Relaxed structures: AlSb2BiTe5

One point defect at a time was put into AlSb2BiTe5: Te vacancy (site 3 of 5); Sb-on-Te antisite (site 4 of 5); Te-on-Bi antisite. The perfect cell has 36 atoms. Its lattice was held, and the atoms relaxed.

A neutral Te vacancy (site 3 of 5) in AlSb2BiTe5 (P3m1), 36-atom cell, relaxed in rev-vdW-DF2 (VASP):
{"group": "P3m1", "cell": {"a": 8.67, "c": 17.352}, "sites": [["Al", "1a", 0, 0, 0.3861], ["Al", "3d", 0.0115, 0.5058, 0.3781], ["Bi", "1b", "1/3", "2/3", 0.6026], ["Bi", "3d", 0.3359, 0.1679, 0.5961], ["Sb", "1c", "2/3", "1/3", 0.1776], ["Sb", "1c", "2/3", "1/3", 0.8385], ["Sb", "3d", 0.1459, 0.2917, 0.1685], ["Sb", "3d", 0.1654, 0.3308, 0.8321], ["Te", "1a", 0, 0, 0.7136], ["Te", "1b", "1/3", "2/3", 0.2923], ["Te", "1b", "1/3", "2/3", 0.9299], ["Te", "1c", "2/3", "1/3", 0.4848], ["Te", "3d", 0.0053, 0.5026, 0.0866], ["Te", "3d", 0.1681, 0.3361, 0.4864], ["Te", "3d", 0.3263, 0.1632, 0.9329], ["Te", "3d", 0.3324, 0.1662, 0.3009], ["Te", "3d", 0.5015, 0.003, 0.7159]]}

A neutral Sb-on-Te antisite (site 4 of 5) in AlSb2BiTe5 (P3m1), 36-atom cell, relaxed in rev-vdW-DF2 (VASP):
{"group": "P3m1", "cell": {"a": 8.67, "c": 17.352}, "sites": [["Al", "1b", "1/3", "2/3", 0.3857], ["Al", "3d", 0.3303, 0.1651, 0.3863], ["Bi", "1c", "2/3", "1/3", 0.5991], ["Bi", "3d", 0.1623, 0.3245, 0.5932], ["Sb", "1a", 0, 0, 0.1793], ["Sb", "1a", 0, 0, 0.4844], ["Sb", "1a", 0, 0, 0.8329], ["Sb", "3d", 0.0031, 0.5016, 0.8279], ["Sb", "3d", 0.5005, 0.0009, 0.1797], ["Te", "1b", "1/3", "2/3", 0.0824], ["Te", "1b", "1/3", "2/3", 0.7175], ["Te", "1c", "2/3", "1/3", 0.3002], ["Te", "1c", "2/3", "1/3", 0.9272], ["Te", "3d", 0.1669, 0.3337, 0.2986], ["Te", "3d", 0.1671, 0.3342, 0.929], ["Te", "3d", 0.3325, 0.1662, 0.7142], ["Te", "3d", 0.3339, 0.167, 0.0818], ["Te", "3d", 0.5004, 0.0009, 0.4864]]}

A neutral Te-on-Bi antisite in AlSb2BiTe5 (P3m1), 36-atom cell, relaxed in rev-vdW-DF2 (VASP):
{"group": "P3m1", "cell": {"a": 8.67, "c": 17.352}, "sites": [["Al", "1c", "2/3", "1/3", 0.3892], ["Al", "3d", 0.1657, 0.3313, 0.3866], ["Bi", "3d", 0.0002, 0.5001, 0.5985], ["Sb", "1b", "1/3", "2/3", 0.1807], ["Sb", "1b", "1/3", "2/3", 0.8155], ["Sb", "3d", 0.3343, 0.1672, 0.1794], ["Sb", "3d", 0.3378, 0.1689, 0.8343], ["Te", "1a", 0, 0, 0.2982], ["Te", "1a", 0, 0, 0.59], ["Te", "1a", 0, 0, 0.9294], ["Te", "1b", "1/3", "2/3", 0.4869], ["Te", "1c", "2/3", "1/3", 0.0811], ["Te", "1c", "2/3", "1/3", 0.7139], ["Te", "3d", 0.0024, 0.5012, 0.929], ["Te", "3d", 0.1672, 0.3345, 0.7134], ["Te", "3d", 0.1674, 0.3348, 0.0823], ["Te", "3d", 0.3445, 0.1722, 0.4821], ["Te", "3d", 0.5006, 0.0012, 0.2996]]}
